Relaxed structures: Cd3S2Se

One point defect at a time was put into Cd3S2Se: S-on-Se antisite; Cd vacancy (next to 2 S and 2 Se). The perfect cell has 30 atoms. Its lattice was held, and the atoms relaxed.

A neutral S-on-Se antisite in Cd3S2Se (Imm2), 30-atom cell, relaxed in r2SCAN (VASP):
30
Lattice="-6.33 6.3324 -2.9816 6.33 6.3324 2.9816 8.4401 0 -5.9631" pbc="T T T"
Cd 4.207 4.169 -6.02
Cd 4.207 8.496 -6.02
S 4.228 2.12 -4.491
S 8.418 2.115 -4.479
Se -0.01 6.332 -4.481
Se 4.232 6.332 -4.479
Se 8.467 6.332 -4.488
S 4.228 10.545 -4.491
S 8.418 10.55 -4.479
Cd 2.132 2.175 -3.023
Cd 6.318 2.188 -3.013
Cd 2.132 10.49 -3.023
Cd 6.318 10.476 -3.013
Cd -2.127 6.332 -2.891
Cd 2.108 6.332 -2.895
Cd 6.355 6.332 -2.891
Cd 10.619 6.332 -2.943
Cd 14.696 6.332 -2.937
S -2.113 4.189 -1.492
S 2.128 4.211 -1.474
S 6.328 4.216 -1.461
S 6.328 8.449 -1.461
S -2.113 8.476 -1.492
S 2.128 8.454 -1.474
Cd 0 4.156 -0.05
Cd 4.223 4.227 0.006
Cd 4.223 8.437 0.006
Cd 0 8.509 -0.05
S 4.219 6.332 1.48
Se 8.414 6.332 1.486

A neutral S-on-Se antisite in Cd3S2Se (Imm2), 30-atom cell, relaxed in PBEsol (VASP):
30
Lattice="-6.2765 6.2789 -2.9568 6.2765 6.2789 2.9568 8.3687 0 -5.9135" pbc="T T T"
Cd 4.172 4.13 -5.97
Cd 4.172 8.427 -5.97
S 4.192 2.101 -4.453
Se 8.395 6.279 -4.452
S 4.192 10.457 -4.453
S 8.347 2.096 -4.441
Se -0.01 6.279 -4.447
Se 4.197 6.279 -4.443
S 8.347 10.462 -4.441
Cd 2.114 2.159 -2.998
Cd 6.264 2.173 -2.99
Cd 2.114 10.399 -2.998
Cd 6.264 10.385 -2.99
Cd -2.107 6.279 -2.864
Cd 2.091 6.279 -2.87
Cd 6.303 6.279 -2.863
Cd 10.531 6.279 -2.918
Cd 14.569 6.279 -2.913
S -2.095 4.154 -1.479
S 2.11 4.176 -1.461
S -2.095 8.404 -1.479
S 2.11 8.382 -1.461
S 6.274 4.18 -1.448
S 6.274 8.378 -1.448
Cd -0.001 4.118 -0.05
Cd 4.186 4.191 0.006
Cd -0.001 8.44 -0.05
Cd 4.186 8.367 0.006
S 4.183 6.279 1.466
Se 8.343 6.279 1.474

A neutral Cd vacancy (next to 2 S and 2 Se) in Cd3S2Se (Imm2), 30-atom cell, relaxed in r2SCAN (VASP):
29
Lattice="-6.33 6.3324 -2.9816 6.33 6.3324 2.9816 8.4401 0 -5.9631" pbc="T T T"
Cd 4.08 4.136 -6.03
Cd 4.08 8.529 -6.03
Cd 8.472 3.986 -5.924
Cd 8.472 8.678 -5.924
S 8.465 1.924 -4.569
Se 8.52 6.332 -4.599
S 8.465 10.741 -4.569
Se 4.215 6.332 -4.502
S 4.165 2.137 -4.377
Se -0.108 6.332 -4.434
S 4.165 10.528 -4.377
Cd 6.446 2.084 -3.143
Cd 6.446 10.581 -3.143
Cd 1.978 2.179 -2.986
Cd 6.371 6.332 -2.992
Cd 1.978 10.486 -2.986
Cd 2.101 6.332 -2.911
Cd 10.138 6.332 -2.589
Cd -1.828 6.332 -2.461
S 6.381 4.148 -1.667
S 6.381 8.516 -1.667
S -2.125 4.097 -1.431
S 2.15 4.219 -1.441
S 2.15 8.445 -1.441
S -2.125 8.567 -1.431
Cd 4.366 4.202 -0.135
Cd 4.366 8.463 -0.135
Se 5.12 6.332 1.398
Se 7.535 6.332 1.432

A neutral Cd vacancy (next to 2 S and 2 Se) in Cd3S2Se (Imm2), 30-atom cell, relaxed in PBEsol (VASP):
29
Lattice="-6.2765 6.2789 -2.9568 6.2765 6.2789 2.9568 8.3687 0 -5.9135" pbc="T T T"
Cd 4.037 4.102 -5.993
Cd 4.037 8.456 -5.993
Cd 8.399 3.952 -5.874
Cd 8.399 8.606 -5.874
S 8.391 1.877 -4.56
Se 8.441 6.279 -4.561
S 8.391 10.681 -4.56
Se 4.178 6.279 -4.471
Se -0.096 6.279 -4.413
S 4.13 2.132 -4.34
S 4.13 10.426 -4.34
Cd 6.398 2.076 -3.124
Cd 6.398 10.482 -3.124
Cd 1.965 2.151 -2.954
Cd 6.314 6.279 -2.963
Cd 1.965 10.407 -2.954
Cd 2.084 6.279 -2.884
Cd 10.029 6.279 -2.545
Cd -1.787 6.279 -2.439
S 6.329 4.115 -1.648
S 6.329 8.443 -1.648
S -2.108 4.061 -1.418
S 2.132 4.184 -1.426
S 2.132 8.374 -1.426
S -2.108 8.497 -1.418
Cd 4.328 4.177 -0.129
Cd 4.328 8.381 -0.129
Se 5.067 6.279 1.405
Se 7.482 6.279 1.445
